Crystal record: Sr4CaCdO6 (C2/m)

Sr4CaCdO6 was modelled from Sr2CdO3 (P-3m1) by replacing 50% of the Cd by Ca in an ordered pattern.

The geometry is from HSE06 (our DFT code, 420 eV cutoff) under symmetry constraints. Single-point runs followed with mBJ (VASP). Values from r2SCAN (our DFT code) and the machine-learned potential SevenNet-0 follow a separate relaxation.

Computing times, on virtual CPUs of a shared AMD EPYC server
Method | k-points | One run
HSE06 (our DFT code) | 6×6×6 | 72 s on 6 CPUs
r2SCAN (our DFT code) | 7×7×7 | 2.1 min on 1 CPU
mBJ (VASP) | 7×7×7 | not given
OFR2 (VASP) | 7×7×7 | not given
DD-r2SCANH (our DFT code) | 4×4×4 | 85 s on 2 CPUs
SevenNet-0 | n/a | under 1 s on 1 CPU
One run is the wall time to compute the 12-atom cell from scratch, at fixed geometry with those k-points, plus any analysis of its bands, orbitals and charges, which differs between methods. One run of DD-r2SCANH (our DFT code) leaves out the run for its permittivity. Semilocal runs correct the energies, forces and stresses of HSE06 (our DFT code) for a coarse k-mesh, and a single run's time leaves them out.

The crystal is monoclinic (C2/m). Its primitive cell in fractional coordinates:
a, b, c = 3.553, 6.154, 9.344 Å; α, β, γ = 109.02°, 100.96°, 90°
O 0.7503 0.7493 0.5005
O 0.2497 0.2507 0.4995
O 0.5777 0.9156 0.1555
O 0.0766 0.4099 0.1532
O 0.4223 0.0844 0.8445
O 0.9234 0.5901 0.8468
Sr 0.838 0.172 0.676
Sr 0.3367 0.6681 0.6734
Sr 0.162 0.828 0.324
Sr 0.6633 0.3319 0.3266
Ca 0 0 0
Cd 0.5 0.5 0

Sr has 6 O at 2.52 to 2.56 Å; Ca has 6 O at 2.44 to 2.45 Å; Cd has 6 O at 2.44 to 2.48 Å.

At 0 K, HSE06 finds no imaginary vibration at the zone centre.

Band gap (eV): HSE06 gives 4.25, r2SCAN gives 3.35, mBJ gives 4.61
Formation energy (eV/atom): HSE06 gives −2.495, r2SCAN gives −2.711, SevenNet-0 gives −2.503
Volume per atom (Å³): HSE06 gives 15.77, r2SCAN gives 15.81, SevenNet-0 gives 16.31
Bulk modulus (GPa): SevenNet-0 gives 89
Harmonic-mean electron mass (m_e): r2SCAN gives 0.419
Shear modulus (GPa): SevenNet-0 gives 45

In HSE06 the gap is indirect.